Crystal record: Cu2Al2SO3 (Cm)

This crystal was modelled from CuInO2 (R-3m) by replacing 25% of the O by S in an ordered pattern, then replacing In by Al.

The geometry is from r2SCAN (our DFT code, 500 eV cutoff) under symmetry constraints. Single-point runs followed with the hybrid HSE06 (VASP). Values from PBEsol (our DFT code) follow a separate relaxation.

Computing times, on virtual CPUs of a shared AMD EPYC server
Method | k-points | One run
r2SCAN (our DFT code) | 11×6×11 | 2.4 min on 1 CPU
PBEsol (our DFT code) | 11×6×11 | 92 s on 1 CPU
r2SCAN (our DFT code, second run) | 11×6×11 | 80 s on 1 CPU
HSE06 (VASP) | 5×3×5 | not given
One run is the wall time to compute the 8-atom cell from scratch, at fixed geometry with those k-points, plus any analysis of its bands, orbitals and charges, which differs between methods. Semilocal runs correct the energies, forces and stresses of HSE06 (VASP) for a coarse k-mesh, and a single run's time leaves them out.

The formation energy's elemental references include the S8 molecule. The HSE06 k-mesh is coarse, which can put its gap about 0.05 eV off.

The crystal is monoclinic (Cm). Its primitive cell in JSON:
{"lattice_angstrom": [[-3.0195, 0.0, 0.0], [0.0, -5.1014, 0.59], [-1.5098, 0.3205, 5.8029]], "species": ["S", "O", "O", "O", "Cu", "Cu", "Al", "Al"], "fractional": [[0.8761, 0.1416, 0.2479], [0.3198, 0.603, 0.3604], [0.6545, 0.4234, 0.691], [0.1747, 0.9311, 0.6505], [0.0128, 0.8844, 0.9744], [0.4827, 0.4788, 0.0347], [0.2307, 0.2828, 0.5386], [0.7488, 0.7549, 0.5025]]}

Method | Band gap (eV) | Formation energy (eV/atom) | Volume per atom (Å³) | Bulk modulus (GPa)
r2SCAN | 0.47 | −1.755 | 11.24 | n/a
HSE06 | 1.21 | n/a | n/a | n/a
PBEsol | 0.11 | −1.620 | 11.14 | 142

In r2SCAN the gap is indirect; the valence edge is mainly S p. GAM in the program VASP has no result, as it relaxes the parent to another structure. The hybrid HSE06 in our DFT code has no result, as it relaxes the parent to another structure.

At 0 K, r2SCAN finds no imaginary vibration at the zone centre, though the machine-learned potential SevenNet-0 finds it unstable, with imaginary vibration in a supercell of 32 atoms (down to 28i cm⁻¹).